Relaxed structures from a DFT study of interstitial Ar in LiTaO3 (R3c)

They can include metastable forms and reference structures, such as a clean host or a free molecule. Learned potentials proposed many of the starting structures, and made any amorphous part.

A periodic cell (ArLi16O48Ta16), relaxed in r2SCAN:
81
Lattice="5.1374 -8.8982 0 -5.1374 -8.8982 0 -5.1374 -2.9661 -9.201" pbc="T T T"
Li -5.137 -11.924 -8.733
Ta -5.125 -14.864 -8.561
Ta -2.579 -10.453 -8.517
Ta -7.688 -10.444 -8.514
Ta -5.123 -5.986 -8.536
O -4.095 -16.169 -7.592
O -6.785 -15.105 -7.601
O -1.565 -11.763 -7.551
O -7.016 -8.906 -7.571
O -1.919 -8.92 -7.566
O -4.151 -7.331 -7.555
O -4.188 -19.563 -7.539
O -1.636 -15.052 -7.544
O -4.524 -13.349 -7.522
O -6.694 -11.758 -7.505
O -4.218 -10.649 -7.509
O -4.493 -4.459 -7.542
Li -5.091 -17.827 -7.114
Li -2.608 -13.358 -6.92
Li -5.125 -8.971 -6.877
Li -2.551 -4.535 -6.923
Ta -2.522 -16.336 -6.27
Ta -2.581 -7.472 -6.268
Ta 0.012 -11.952 -6.227
Ta -5.143 -11.924 -6.135
O -3.57 -17.7 -5.388
O -3.471 -12.151 -5.296
O -0.657 -10.386 -5.281
O -0.908 -7.597 -5.297
O -3.186 -5.918 -5.342
O -3.244 -14.876 -5.248
O -6.103 -13.286 -5.216
O -1.018 -13.249 -5.244
O -5.804 -10.401 -5.207
O -3.54 -8.787 -5.243
O -6.05 -7.654 -5.249
O -3.49 -3.25 -5.242
Li -2.58 -10.464 -4.583
Li -5.096 -5.973 -4.59
Li -2.579 -1.524 -4.587
Li 0.01 -5.979 -4.543
Ta 0.031 -8.896 -4.128
Ta -2.605 -13.454 -3.933
Ta -5.124 -8.93 -3.889
Ta -2.535 -4.56 -3.928
O -4.274 -13.677 -2.979
O -2.397 -11.871 -2.959
O 1.241 -9.852 -2.997
O 0.589 -7.404 -2.95
O -4.03 -5.151 -2.992
O -1.569 -17.998 -2.869
O -1.541 -14.695 -2.922
Ar 0.012 -11.919 -2.868
O -4.173 -10.221 -2.884
O -1.531 -9.218 -2.929
O -4.471 -7.514 -2.854
O -1.524 -5.858 -2.944
O -1.996 -2.976 -2.935
Li -5.101 -11.918 -2.348
Li -2.559 -7.472 -2.338
Li 2.549 -7.464 -2.346
Ta 0.009 -14.917 -1.571
Ta -2.571 -10.425 -1.603
Ta 2.606 -10.421 -1.614
Li 0.027 -8.937 -1.597
Ta 0.008 -5.977 -1.618
O -0.942 -7.403 -0.654
O -0.658 -4.444 -0.653
O -1.014 -16.258 -0.639
O -0.625 -13.417 -0.578
O -3.542 -11.747 -0.584
O 1.628 -11.695 -0.583
O -0.916 -10.506 -0.593
O -3.226 -8.887 -0.648
O 1.817 -8.911 -0.612
O -3.481 -6.196 -0.584
O 1.654 -6.189 -0.646
O -0.886 -1.717 -0.647
Li -5.115 -8.949 -0.039
Li -2.587 -4.487 -0.034
Li 2.603 -4.511 -0.002

A periodic cell (ArLi16O48Ta16, charge +2), relaxed in r2SCAN:
81
Lattice="5.1374 -8.8982 0 -5.1374 -8.8982 0 -5.1374 -2.9661 -9.201" pbc="T T T"
Li -5.135 -3.024 -9.142
Ta -5.155 -14.805 -8.51
Ta -2.585 -10.403 -8.517
Ta -5.167 -5.955 -8.532
Ta -7.633 -10.463 -8.394
O -1.674 -15.056 -7.577
O -6.801 -15.027 -7.551
O -4.448 -13.26 -7.6
O -4.271 -10.514 -7.58
O -1.938 -8.86 -7.568
O -4.552 -4.404 -7.579
O -4.176 -19.533 -7.459
O -4.145 -16.103 -7.535
O -6.683 -11.801 -7.481
O -1.592 -11.688 -7.507
O -7.039 -8.881 -7.519
O -4.15 -7.227 -7.518
Li -7.789 -13.38 -7.146
Li -5.11 -17.799 -6.967
Li -2.54 -13.387 -6.916
Li -5.16 -8.814 -6.882
Ta -4.994 -11.773 -6.287
Ta -2.604 -16.323 -6.231
Ta -0.001 -11.87 -6.209
Ta -2.554 -7.429 -6.233
O -3.598 -17.624 -5.264
O -5.846 -13.301 -5.321
O -3.42 -12.02 -5.256
O -6.062 -7.653 -5.289
O -0.914 -7.628 -5.272
O -3.4 -3.227 -5.333
O -3.161 -14.774 -5.238
O -0.986 -13.223 -5.25
O -5.764 -10.375 -5.234
O -0.642 -10.369 -5.213
O -3.575 -8.71 -5.232
O -3.17 -5.861 -5.228
Li -5.127 -6.007 -5.054
Li -2.595 -19.247 -4.622
Li -4.982 -14.962 -4.583
Li -2.547 -10.342 -4.542
Ta -2.158 -4.412 -4.227
Ta -2.595 -13.307 -3.902
Ta -5.165 -8.86 -3.928
Ta -0.034 -8.889 -3.937
Ar 0.624 -13.027 -3.138
O -1.669 -17.992 -2.97
O 1.023 -10.17 -2.979
O -4.569 -7.286 -2.96
O 0.607 -7.35 -2.964
O -1.523 -5.757 -3.046
O -1.924 -2.946 -3.012
O -1.648 -14.652 -2.863
O -4.223 -13.534 -2.946
O -1.946 -11.792 -2.923
O -4.168 -10.176 -2.931
O -1.658 -9.107 -2.937
Li -2.595 -7.3 -2.389
Li 2.459 -7.452 -2.345
Li -0.008 -2.949 -2.263
Li -0.186 -11.294 -2.06
Ta -0.217 -14.939 -1.55
Ta 2.572 -10.362 -1.64
Ta -2.671 -10.332 -1.6
Ta -0.023 -5.93 -1.615
O -3.364 -5.601 -1.314
O 1.482 -11.647 -0.709
O 1.616 -6.154 -0.654
O -0.663 -4.39 -0.677
O -0.945 -1.702 -0.669
O -1.082 -16.317 -0.647
O -0.687 -13.319 -0.632
O -3.606 -11.7 -0.649
O -1.008 -10.544 -0.604
O 1.887 -8.862 -0.648
O -3.248 -8.819 -0.601
O -1.101 -7.215 -0.648
O 1.225 -15.162 -0.104
Li 2.571 -13.197 -0.053
Li -0.01 -8.919 -0.1
Li 2.534 -4.43 -0.029

A periodic cell (ArLi16O48Ta16, charge +4), relaxed in r2SCAN:
81
Lattice="5.1374 -8.8982 0 -5.1374 -8.8982 0 -5.1374 -2.9661 -9.201" pbc="T T T"
Li -5.357 -11.901 -9.084
Ta -7.735 -10.317 -8.505
Ta -2.509 -10.264 -8.492
Ta -5.183 -5.972 -8.457
Ta -5.221 -14.82 -8.395
O -4.565 -4.366 -7.609
O -1.686 -15.049 -7.503
O -1.571 -11.629 -7.478
O -1.834 -8.793 -7.499
O -4.151 -7.272 -7.529
O -4.147 -19.432 -7.374
O -4.193 -16.127 -7.446
O -6.83 -14.956 -7.369
O -4.58 -13.248 -7.434
O -6.679 -11.6 -7.431
O -4.162 -10.393 -7.373
O -7.076 -8.852 -7.447
Li -7.782 -13.238 -7.26
Li -2.609 -13.331 -6.987
Li 0.034 -8.852 -6.773
Li -5.2 -8.789 -6.758
Ta -4.977 -11.67 -6.262
Ta -2.617 -16.294 -6.19
Ta 0.023 -11.85 -6.246
Ta -2.585 -7.556 -6.204
Li -7.712 -10.379 -5.642
O -3.406 -3.378 -5.357
O -3.354 -12.035 -5.285
O -3.613 -17.609 -5.163
O -3.16 -14.766 -5.17
O -0.885 -13.263 -5.226
O -5.799 -10.332 -5.151
O -3.625 -8.746 -5.165
O -0.994 -7.645 -5.168
O -3.469 -6.073 -5.202
O -0.577 -10.403 -5.121
O -6.15 -7.665 -5.134
O -5.889 -13.204 -4.842
Li -5.017 -15.042 -4.641
Li -0.174 -14.986 -4.555
Li -2.576 -10.323 -4.497
Ta -2.353 -13.253 -4.025
Ta -2.82 -4.827 -4.046
Ta -5.225 -8.883 -3.791
Ta -0.036 -8.931 -3.834
O -5.176 -12.676 -3.626
Ar -2.087 -2.604 -3.207
O -4.263 -13.604 -3.093
Li -2.623 -16.213 -3.016
O -1.589 -14.594 -2.88
O 0.896 -13.486 -2.875
O -1.956 -11.785 -2.894
O -1.708 -9.095 -2.896
O -4.549 -7.306 -2.891
O 0.579 -7.306 -2.936
O -1.671 -5.774 -2.869
O -4.199 -10.174 -2.83
O -1.682 -17.886 -2.703
O 0.902 -10.094 -2.661
Li -2.648 -7.458 -2.28
Li -0.012 -11.806 -2.112
Li 0.033 -2.713 -1.9
Ta -2.595 -10.347 -1.559
Ta -0.052 -14.81 -1.531
Ta -0.053 -5.999 -1.528
Ta 2.372 -10.062 -1.298
O -0.658 -4.354 -0.707
O -0.667 -13.268 -0.562
O -3.645 -11.662 -0.616
O -3.226 -8.819 -0.553
O -1.011 -7.277 -0.569
O -3.52 -6.092 -0.574
O 1.611 -6.063 -0.586
O -1.056 -1.678 -0.589
O -0.995 -16.152 -0.541
O 1.518 -11.595 -0.529
O -1.009 -10.591 -0.52
O 1.655 -8.721 -0.306
Li -2.639 -13.255 -0.066
Li 2.525 -13.243 -0.053
Li -0.007 -0.078 -0.045

A periodic cell (ArLi16O48Ta16, charge +1, atomic moments summing to 0.9 μB), relaxed in r2SCAN:
81
Lattice="5.1374 -8.8982 0 -5.1374 -8.8982 0 -5.1374 -2.9661 -9.201" pbc="T T T"
Li -5.141 -11.924 -8.737
Ta -5.133 -14.865 -8.554
Ta -2.575 -10.462 -8.513
Ta -7.684 -10.45 -8.518
Ta -5.121 -5.993 -8.512
O -4.108 -16.175 -7.587
O -6.804 -15.113 -7.612
O -7.032 -8.901 -7.574
O -1.925 -8.922 -7.561
O -4.171 -7.362 -7.55
O -4.189 -19.574 -7.55
O -1.634 -15.058 -7.542
O -4.535 -13.352 -7.514
O -6.693 -11.75 -7.505
O -1.561 -11.773 -7.545
O -4.214 -10.659 -7.507
O -4.48 -4.477 -7.52
Li -5.094 -17.845 -7.167
Li -2.613 -13.369 -6.91
Li -5.152 -8.998 -6.889
Li -2.541 -4.522 -6.919
Ta -2.531 -16.344 -6.264
Ta -2.629 -7.463 -6.294
Ta 0.017 -11.956 -6.227
Ta -5.14 -11.926 -6.132
O -3.592 -17.693 -5.364
O -3.236 -14.865 -5.259
O -3.479 -12.152 -5.273
O -0.654 -10.37 -5.289
O -0.924 -7.543 -5.319
O -3.195 -5.925 -5.333
O -6.121 -13.276 -5.211
O -1.004 -13.234 -5.213
O -5.805 -10.397 -5.207
O -3.543 -8.788 -5.227
O -6.06 -7.669 -5.241
O -3.491 -3.244 -5.23
Li -2.581 -10.49 -4.582
Li -5.103 -5.977 -4.577
Li 0.02 -5.933 -4.555
Li -2.576 -1.527 -4.616
Ta -0.079 -8.809 -4.207
Ta -2.594 -13.466 -3.925
Ta -5.121 -8.939 -3.898
Ta -2.541 -4.562 -3.919
O 1.042 -13.981 -3.012
O -4.271 -13.693 -2.977
O 1.263 -9.872 -3.022
O 0.609 -7.45 -2.965
O -1.612 -18.024 -2.873
O -1.556 -14.716 -2.917
O -2.314 -11.89 -2.946
Ar 0.101 -11.741 -2.873
O -4.17 -10.238 -2.887
O -1.524 -9.218 -2.946
O -4.487 -7.51 -2.867
O -1.54 -5.871 -2.941
O -1.994 -2.988 -2.906
Li -5.086 -11.944 -2.362
Li -2.573 -7.476 -2.318
Li 2.564 -7.458 -2.319
Ta 0.011 -14.911 -1.581
Ta -2.585 -10.445 -1.591
Li 0.035 -8.939 -1.609
Ta 0.001 -5.974 -1.61
Ta 2.685 -10.451 -1.548
O -3.219 -8.891 -0.656
O -0.938 -7.409 -0.66
O -0.652 -4.445 -0.651
O -1.016 -16.245 -0.633
O -0.612 -13.385 -0.618
O -3.543 -11.763 -0.58
O 1.65 -11.692 -0.556
O -0.916 -10.505 -0.6
O 1.833 -8.931 -0.624
O -3.477 -6.201 -0.603
O 1.642 -6.205 -0.644
O -0.836 -1.704 -0.617
Li -2.522 -13.424 -0.039
Li -5.097 -8.915 -0.02
Li -2.587 -4.503 -0.017

A periodic cell (ArLi16O48Ta16, charge +3, atomic moments summing to 0.9 μB), relaxed in r2SCAN:
81
Lattice="5.1374 -8.8982 0 -5.1374 -8.8982 0 -5.1374 -2.9661 -9.201" pbc="T T T"
Li -2.583 -7.406 -9.193
Li -5.14 -3.003 -9.151
Li -2.491 -16.074 -9.086
Ta -5.133 -14.801 -8.492
Ta -2.612 -10.406 -8.506
Ta -5.141 -5.948 -8.547
Ta -7.594 -10.51 -8.363
O -4.107 -16.145 -7.57
O -6.778 -15.048 -7.552
O -4.432 -13.281 -7.565
O -4.294 -10.525 -7.571
O -1.961 -8.86 -7.562
O -4.548 -4.411 -7.552
O -4.195 -19.503 -7.525
O -1.633 -15.06 -7.538
O -1.589 -11.676 -7.52
O -7.056 -8.893 -7.52
O -4.158 -7.209 -7.477
O -6.676 -11.841 -7.448
Li -7.789 -13.426 -7.109
Li -5.13 -17.799 -6.943
Li -2.511 -13.383 -6.92
Li -5.164 -8.817 -6.879
Ta -5.003 -11.763 -6.262
Ta -2.603 -16.328 -6.21
Ta 0.003 -11.848 -6.226
Ta -2.537 -7.438 -6.227
Li -5.117 -5.952 -5.505
O -3.184 -14.772 -5.252
O -5.853 -13.294 -5.276
O -1.017 -13.189 -5.281
O -6.054 -7.636 -5.269
O -0.902 -7.625 -5.265
O -3.155 -5.837 -5.265
O -3.401 -3.201 -5.337
O -3.582 -17.63 -5.237
O -3.423 -11.996 -5.241
O -5.742 -10.357 -5.214
O -0.64 -10.344 -5.233
O -3.559 -8.693 -5.192
Li -2.572 -19.245 -4.595
Li -4.986 -14.97 -4.585
Li -2.544 -10.325 -4.537
Ta -2.201 -4.408 -4.206
Ta -2.637 -13.287 -3.933
Ta -0.027 -8.903 -3.932
Ta -5.149 -8.824 -3.906
Ar 0.568 -13.042 -3.191
O -1.652 -17.979 -2.953
O -4.255 -13.54 -2.962
O 1.026 -10.167 -2.959
O 0.555 -7.339 -2.956
O -1.625 -5.751 -2.976
O -1.934 -2.929 -3.009
O -1.73 -14.709 -2.886
O -1.96 -11.822 -2.907
O -4.161 -10.156 -2.907
O -1.65 -9.143 -2.931
O -4.507 -7.275 -2.882
Li -2.549 -7.43 -2.503
Li 2.389 -7.501 -2.343
Li -0.016 -2.939 -2.29
Li -0.161 -11.329 -2.056
Ta -0.342 -14.946 -1.632
Ta 2.584 -10.371 -1.635
Ta -2.658 -10.35 -1.587
Ta -0.044 -5.924 -1.604
O -3.377 -5.388 -1.228
O 1.498 -11.66 -0.695
O -0.665 -4.383 -0.657
O -0.934 -1.695 -0.658
O -1.099 -16.29 -0.633
O -0.668 -13.369 -0.623
O -3.589 -11.721 -0.638
O -0.991 -10.572 -0.595
O 1.894 -8.861 -0.65
O -3.23 -8.837 -0.572
O -1.103 -7.223 -0.627
O 1.592 -6.152 -0.644
O 1.346 -15.215 -0.335
Li 0.002 -8.929 -0.139

A periodic cell (ArLi16O48Ta16, charge +4), relaxed in r2SCAN:
81
Lattice="5.1374 -8.8982 0 -5.1374 -8.8982 0 -5.1374 -2.9661 -9.201" pbc="T T T"
Li -10.12 -11.812 -9.078
Li -5.059 -11.817 -9.088
Li -7.127 -16.937 -9.048
Ta -5.066 -14.841 -8.409
Ta -2.564 -10.52 -8.433
Ta -7.646 -10.366 -8.416
Ta -5.292 -6.042 -8.23
O -4.181 -19.52 -7.499
O -1.537 -11.773 -7.456
O -4.203 -10.618 -7.461
O -4.494 -4.457 -7.541
O -4.137 -16.21 -7.416
O -6.696 -15.094 -7.442
O -1.767 -14.941 -7.387
O -4.428 -13.315 -7.44
O -6.67 -11.708 -7.421
O -1.96 -8.922 -7.415
O -7.023 -8.839 -7.426
O -4.23 -7.261 -7.298
Li -0.034 -8.995 -6.953
Li -5.119 -8.971 -6.928
Li -2.582 -4.471 -6.866
Li -2.579 -13.288 -6.691
Ta -5.119 -11.912 -6.178
Ta -2.649 -16.31 -6.14
Ta 0.048 -11.874 -6.147
Ta -2.535 -7.474 -6.118
O -0.567 -10.323 -5.19
O -6.052 -7.556 -5.168
O -0.847 -7.614 -5.186
O -3.168 -5.91 -5.183
O -3.44 -3.237 -5.248
O -3.453 -17.717 -5.116
O -3.186 -14.811 -5.103
O -6.059 -13.161 -5.068
O -0.982 -13.164 -5.142
O -3.483 -12.098 -5.138
O -5.661 -10.383 -5.054
O -3.508 -8.763 -5.063
Li -2.502 -10.435 -4.945
Li -7.607 -10.518 -4.688
Li 0.026 -14.755 -4.535
Li 0.038 -5.898 -4.47
Ta 0.128 -8.804 -3.952
Ta -5.241 -8.753 -3.947
Ta -2.6 -4.522 -3.873
Ta -2.522 -13.332 -3.815
Li -5.309 -12.081 -3.409
O -2.048 -2.879 -2.977
O -1.642 -17.984 -2.875
O 0.921 -13.582 -2.898
O -1.96 -11.693 -2.868
O -1.606 -8.848 -2.913
O -4.442 -7.367 -2.869
O 0.691 -7.354 -2.869
O -1.533 -14.625 -2.812
O -4.167 -13.557 -2.85
O 0.877 -10.23 -2.807
O -1.518 -5.7 -2.815
O -4.207 -10.103 -2.549
Li -0.028 -11.991 -2.257
Li 2.595 -7.367 -2.174
Li -2.544 -7.227 -2.212
O -4.984 -11.073 -1.835
Ta 2.431 -10.409 -1.704
Ta -2.2 -10.08 -1.702
Ta 0.073 -14.882 -1.559
Ta 0.057 -5.913 -1.5
O -0.692 -1.631 -0.749
O -0.448 -13.261 -0.597
O -0.783 -10.536 -0.563
O 2.002 -8.885 -0.581
O -3.416 -6.199 -0.586
O -0.977 -16.072 -0.497
Ar -3.109 -12.195 -0.468
O 1.712 -11.688 -0.506
O -3.109 -8.938 -0.499
O -0.951 -7.249 -0.548
O 1.681 -6.181 -0.536
O -0.578 -4.38 -0.469
Li -2.55 -4.505 -0.151

A periodic cell (ArLi16O48Ta16, charge +3, atomic moments summing to 0.9 μB), relaxed in r2SCAN:
81
Lattice="5.1374 -8.8982 0 -5.1374 -8.8982 0 -5.1374 -2.9661 -9.201" pbc="T T T"
Li -2.756 -16.308 -9.083
Li -7.511 -15.883 -9.054
Ta -5.1 -14.762 -8.533
Ta -7.754 -10.409 -8.49
Ta -5.232 -5.91 -8.511
Ta -2.489 -10.555 -8.409
O -6.703 -11.707 -7.559
O -1.984 -8.912 -7.573
O -4.176 -7.237 -7.562
O -4.255 -19.545 -7.53
O -4.133 -16.113 -7.539
O -6.728 -15.063 -7.487
O -1.655 -15.011 -7.464
O -4.487 -13.31 -7.487
O -1.574 -11.903 -7.542
O -4.197 -10.616 -7.544
O -7.091 -8.857 -7.536
O -4.425 -4.454 -7.532
Li -5.151 -17.772 -7.292
Li -7.616 -13.384 -6.956
Li -5.161 -8.916 -6.899
Li -2.634 -13.428 -6.774
Ta 0.016 -12.072 -6.259
Ta -2.589 -16.37 -6.204
Ta -5.166 -11.838 -6.204
Ta -2.614 -7.462 -6.23
Li -5.198 -14.854 -5.499
O -3.662 -17.719 -5.304
O -6.201 -13.191 -5.281
O -0.924 -10.554 -5.345
O -3.617 -8.763 -5.27
O -0.955 -7.722 -5.256
O -3.241 -14.828 -5.223
O -1.012 -13.262 -5.2
O -3.552 -12.137 -5.203
O -5.803 -10.329 -5.246
O -6.094 -7.631 -5.222
O -3.219 -5.919 -5.247
O -3.531 -3.152 -5.214
Li -2.807 -10.477 -4.592
Li -7.687 -10.371 -4.607
Li -0.016 -14.877 -4.549
Ta -0.196 -9.297 -4.23
Ta -2.617 -4.433 -3.974
Ta -2.617 -13.389 -3.868
Ta -5.147 -8.874 -3.923
Ar 1.018 -7.393 -3.075
O -1.659 -18.055 -2.962
O 0.955 -10.26 -3.018
O -4.113 -10.192 -2.976
O -1.613 -9.101 -2.974
O -1.935 -2.947 -2.962
O -1.633 -14.692 -2.86
O -4.287 -13.566 -2.884
O 0.906 -13.574 -2.95
O -1.964 -11.846 -2.926
O -4.551 -7.362 -2.92
O -1.64 -5.808 -2.922
Li -5.125 -11.74 -2.411
Li -0.033 -11.899 -2.292
Li -2.617 -7.482 -2.327
Li -2.106 -16.449 -2.067
Ta 2.539 -10.41 -1.658
Ta 0.008 -14.777 -1.584
Ta -2.575 -10.368 -1.634
Ta -0.326 -5.669 -1.55
O 1.549 -6.445 -0.762
O 1.533 -11.701 -0.668
O -3.188 -8.799 -0.691
O 1.944 -8.842 -0.68
O -0.985 -16.139 -0.571
O -0.641 -13.267 -0.627
O -3.651 -11.596 -0.639
O -0.951 -10.573 -0.619
O -1.004 -7.188 -0.637
O -3.529 -6.116 -0.583
O 1.518 -5.11 -0.583
O -0.987 -4.278 -0.583
O -0.97 -1.664 -0.636
Li -5.093 -8.889 -0.146
Li -0.025 -8.824 -0.029

A periodic cell (ArLi16O48Ta16, charge +2), relaxed in r2SCAN:
81
Lattice="5.1374 -8.8982 0 -5.1374 -8.8982 0 -5.1374 -2.9661 -9.201" pbc="T T T"
Li -2.772 -16.416 -9.166
Li -2.543 -7.456 -9.179
Li -5.123 -11.925 -9.106
Ta -5.31 -6.335 -8.788
Ta -5.119 -14.842 -8.498
Ta -7.681 -10.425 -8.466
Ta -2.517 -10.437 -8.484
Ar -3.923 -4.433 -7.705
O -1.646 -15.108 -7.604
O -4.155 -7.292 -7.585
O -4.101 -16.16 -7.524
O -6.756 -15.114 -7.541
O -4.49 -13.329 -7.498
O -6.681 -11.73 -7.483
O -1.496 -11.721 -7.472
O -4.171 -10.624 -7.502
O -7.043 -8.889 -7.515
O -1.906 -8.88 -7.543
O -4.17 -19.452 -7.412
Li -5.13 -17.709 -6.896
Li -2.472 -13.423 -6.945
Li -5.121 -8.943 -6.851
Li -7.147 -13.499 -6.637
Ta -2.553 -16.343 -6.19
Ta -5.052 -11.845 -6.164
Ta -2.564 -7.47 -6.214
Ta 0.011 -11.667 -6.107
O -0.591 -13.606 -5.844
O -3.124 -5.883 -5.277
O -3.57 -17.634 -5.216
O -3.126 -14.75 -5.222
O -6.072 -13.182 -5.178
O -5.774 -10.347 -5.214
O -0.748 -10.221 -5.202
O -3.579 -8.755 -5.239
O -6.048 -7.645 -5.231
O -0.92 -7.629 -5.216
O -3.494 -3.16 -5.184
O -3.469 -12.083 -5.145
Li -5.165 -14.848 -4.664
O -0.92 -12.784 -4.659
Li -5.014 -6.046 -4.594
Li -2.549 -1.503 -4.59
Li -2.616 -10.391 -4.507
Ta -5.149 -8.905 -3.908
Ta -0.022 -8.907 -3.885
Ta -2.543 -4.494 -3.878
Ta -2.694 -13.421 -3.767
O -1.557 -5.87 -2.964
O -1.614 -18.041 -2.87
O -1.613 -14.708 -2.871
O 0.963 -13.624 -2.903
O -4.119 -10.19 -2.92
O 0.996 -10.242 -2.935
O -1.624 -9.125 -2.871
O -4.509 -7.384 -2.93
O 0.734 -7.394 -2.948
O -1.919 -2.952 -2.923
O -4.319 -13.557 -2.835
O -2 -11.863 -2.82
Li -5.142 -11.804 -2.513
Li -0.023 -11.937 -2.377
Li -2.623 -7.459 -2.269
Li 2.643 -7.471 -2.242
Ta 0 -14.838 -1.589
Ta -2.564 -10.427 -1.574
Ta 2.529 -10.435 -1.605
Ta 0.01 -6.152 -1.648
O -3.661 -11.788 -0.686
Li -5.187 -8.935 -0.689
O -0.895 -4.643 -0.681
O -1.03 -16.189 -0.649
O -0.631 -13.324 -0.623
O 1.546 -11.756 -0.641
O -0.95 -10.6 -0.567
O -3.244 -8.881 -0.616
O 1.949 -8.907 -0.595
O -1.005 -7.378 -0.62
O -3.52 -6.22 -0.592
O 1.594 -6.18 -0.592
O -0.933 -1.796 -0.612

A periodic cell (ArLi16O48Ta16, charge +1, atomic moments summing to 0.9 μB), relaxed in r2SCAN:
81
Lattice="5.1374 -8.8982 0 -5.1374 -8.8982 0 -5.1374 -2.9661 -9.201" pbc="T T T"
Li -0.055 -11.907 -9.176
Li -2.595 -7.378 -9.16
Li -2.603 -16.261 -9.139
Ta -5.142 -14.863 -8.7
Ta -7.853 -10.233 -8.591
Ta -2.576 -10.376 -8.494
Ta -5.237 -5.931 -8.505
O -6.399 -11.305 -7.663
O -6.638 -15.354 -7.575
O -7.129 -8.793 -7.553
O -4.94 -4.347 -7.552
O -4.221 -19.508 -7.499
O -4.153 -16.107 -7.535
O -1.745 -15.051 -7.53
O -4.628 -13.368 -7.486
O -4.206 -10.569 -7.451
O -1.959 -8.918 -7.463
O -4.158 -7.186 -7.508
Ar -7.671 -13.129 -7.438
O -1.684 -11.667 -7.448
Li -2.587 -13.349 -6.919
Li -5.184 -8.877 -6.911
Li -0.037 -8.867 -6.884
Ta -2.617 -16.3 -6.19
Li -5.207 -14.825 -6.17
Ta -2.608 -7.416 -6.199
Ta -5.087 -11.865 -6.136
Ta -0.084 -11.845 -6.137
O -3.626 -17.625 -5.236
O -3.366 -14.771 -5.229
O -6.054 -13.23 -5.164
O -1.058 -13.192 -5.168
O -3.469 -12.039 -5.204
O -5.834 -10.363 -5.191
O -0.724 -10.279 -5.226
O -3.617 -8.754 -5.229
O -6.103 -7.609 -5.228
O -0.923 -7.51 -5.199
O -3.229 -5.916 -5.196
O -3.606 -3.133 -5.145
Li 2.509 -10.374 -4.581
Li -2.592 -10.341 -4.599
Li -5.143 -5.923 -4.634
Li -0.029 -5.898 -4.112
Ta -2.611 -13.345 -3.872
Ta -5.177 -8.903 -3.923
Ta -0.048 -8.86 -3.895
Ta -2.601 -4.443 -3.933
O 0.886 -13.591 -2.96
O -1.979 -2.892 -2.976
O -1.699 -17.971 -2.942
O -1.639 -14.714 -2.938
O -4.252 -13.536 -2.881
O -1.984 -11.82 -2.906
O -4.182 -10.21 -2.917
O 0.947 -10.188 -2.94
O -1.698 -9.092 -2.939
O -4.52 -7.378 -2.933
O 0.593 -7.341 -2.886
O -1.583 -5.721 -2.908
Li -0.023 -11.869 -2.472
Li -2.563 -7.386 -2.364
Li 2.494 -7.423 -2.29
Li -0.084 -2.941 -2.308
Ta -0.069 -14.854 -1.674
Ta -2.642 -10.359 -1.61
Ta 2.544 -10.347 -1.647
Ta -0.041 -5.897 -1.521
O -0.71 -13.291 -0.744
O 1.556 -11.731 -0.688
O -1.099 -7.224 -0.688
O -0.969 -1.7 -0.695
O -1.023 -16.16 -0.614
O -3.624 -11.658 -0.591
O -0.963 -10.56 -0.648
O 1.874 -8.851 -0.631
O -3.256 -8.805 -0.635
O 1.594 -6.098 -0.565
O -3.562 -6.047 -0.632
O -0.743 -4.387 -0.602
Li -0.062 -8.852 -0.037

A periodic cell (ArLi16O48Ta16, charge +1, atomic moments summing to 0.9 μB), relaxed in r2SCAN:
81
Lattice="5.1374 -8.8982 0 -5.1374 -8.8982 0 -5.1374 -2.9661 -9.201" pbc="T T T"
Li -2.635 -16.306 -9.113
Li -0.076 -11.903 -9.146
Li -2.584 -7.429 -9.145
Ta -5.163 -14.893 -8.681
Ta -7.864 -10.276 -8.585
Ta -2.594 -10.417 -8.482
Ta -5.246 -5.969 -8.508
O -6.393 -11.346 -7.656
O -4.241 -19.567 -7.483
O -4.166 -16.152 -7.508
O -6.646 -15.377 -7.54
O -1.742 -15.101 -7.478
O -4.628 -13.408 -7.457
O -7.151 -8.848 -7.523
Ar -7.689 -13.15 -7.417
O -1.676 -11.705 -7.445
O -4.208 -10.604 -7.419
O -1.978 -8.943 -7.449
O -4.189 -7.204 -7.445
O -4.952 -4.456 -7.433
Li -2.612 -13.38 -6.954
Li -5.211 -8.937 -6.875
Li -0.051 -8.913 -6.912
Ta -2.654 -16.351 -6.175
Ta -2.602 -7.468 -6.177
Li -5.208 -14.847 -6.148
Ta -5.098 -11.901 -6.106
Ta -0.103 -11.853 -6.11
Li -5.167 -5.937 -5.42
O -3.643 -17.682 -5.204
O -3.381 -14.822 -5.192
O -3.485 -12.081 -5.169
O -5.837 -10.39 -5.169
O -0.76 -10.305 -5.195
O -3.621 -8.781 -5.194
O -6.119 -7.649 -5.22
O -0.932 -7.537 -5.163
O -3.237 -5.943 -5.186
O -6.073 -13.256 -5.136
O -1.078 -13.215 -5.137
O -3.63 -3.156 -5.11
Li -2.626 -10.387 -4.563
Li 2.52 -10.414 -4.558
Li -0.067 -5.927 -4.089
Ta -2.614 -13.401 -3.851
Ta -5.186 -8.903 -3.898
Ta -0.059 -8.897 -3.861
Ta -2.642 -4.485 -3.909
O -1.99 -2.92 -2.95
O -1.706 -18.003 -2.919
O -1.686 -14.758 -2.874
O -4.273 -13.576 -2.857
O 0.891 -13.588 -2.887
O -2.003 -11.867 -2.876
O -4.196 -10.249 -2.903
O 0.93 -10.22 -2.899
O -1.711 -9.133 -2.904
O -4.504 -7.439 -2.862
O 0.572 -7.378 -2.857
O -1.605 -5.752 -2.886
Li -0.058 -11.899 -2.425
Li -0.087 -2.978 -2.369
Li 2.472 -7.469 -2.251
Li -2.564 -7.421 -2.332
Ta -0.085 -14.886 -1.692
Ta -2.668 -10.399 -1.6
Ta 2.54 -10.39 -1.627
Ta -0.058 -5.924 -1.502
O -0.711 -13.326 -0.71
O -1.122 -7.262 -0.678
O -1.042 -16.176 -0.586
O 1.558 -11.753 -0.645
O -3.637 -11.707 -0.562
O -0.979 -10.6 -0.627
O -3.275 -8.857 -0.606
O 1.866 -8.879 -0.614
O -3.588 -6.094 -0.595
O -0.778 -4.431 -0.567
O -0.978 -1.711 -0.642
O 1.565 -6.129 -0.53
Li -0.082 -8.89 -0.043
